Tetragonal CaTaGe from first principles

The starting structure is a calculated one from the Alexandria database (agm002331296).

Our DFT code relaxed the cell in r2SCAN, with our DFT code's soft PAW datasets, plane waves to 500 eV, Gaussian smearing of 0.1 eV. That geometry also served for the hybrid HSE06 (our DFT code). A copy was also relaxed with PBEsol (our DFT code) and the machine-learned potential PET-OMat-S.

Computing times, on virtual CPUs of a shared AMD EPYC server
Method | k-points | One run
r2SCAN (our DFT code) | 10×10×5 | 47 s on 1 CPU
r2SCAN (VASP) | 10×10×5 | not given
PBEsol (our DFT code) | 10×10×5 | 30 s on 1 CPU
r2SCAN+SOC (our DFT code) | 10×10×5 | 1.9 min on 2 CPUs
HSE06 (our DFT code) | 10×10×5 | 94 s on 8 CPUs
PET-OMat-S | n/a | under 1 s on 1 CPU
One run is the wall time to compute the 6-atom cell from scratch, at fixed geometry with those k-points, plus any analysis of its bands, orbitals and charges, which differs between methods.

HSE06 tends to make a metal's bands too wide and its moments too large, so a GGA is often nearer to measurement. The density of states is a broadened average over interpolated bands, and can be 20% or more from the value at the Fermi level itself.

The crystal is tetragonal (P4/nmm). Its primitive cell in JSON:
{"lattice_angstrom": [[4.057, 0.0, 0.0], [0.0, 4.057, 0.0], [0.0, 0.0, 7.9991]], "species": ["Ca", "Ca", "Ge", "Ge", "Ta", "Ta"], "fractional": [[0.5, 0.0, 0.343], [0.0, 0.5, 0.657], [0.5, 0.0, 0.7666], [0.0, 0.5, 0.2334], [0.0, 0.0, 0.0], [0.5, 0.5, 0.0]]}

At 0 K, PBEsol finds no imaginary vibration at the zone centre, though PET-OMat-S finds almost no stiffness against one strain.

Property | r2SCAN | HSE06 | PBEsol | PET-OMat-S
Formation energy (eV/atom) | −0.485 | n/a | −0.452 | −0.405
Volume per atom (Å³) | 21.94 | n/a | 21.39 | 22.36
Bulk modulus (GPa) | n/a | n/a | 69 | n/a
Density of states at E_F (states/eV per atom) | 0.47 | 0.39 | 0.49 | n/a
Highest phonon at Γ (cm⁻¹) | n/a | n/a | 223 | 209

It has no band gap in r2SCAN, and the states at the Fermi level are mainly Ta d and Ge p. It has none in HSE06 either.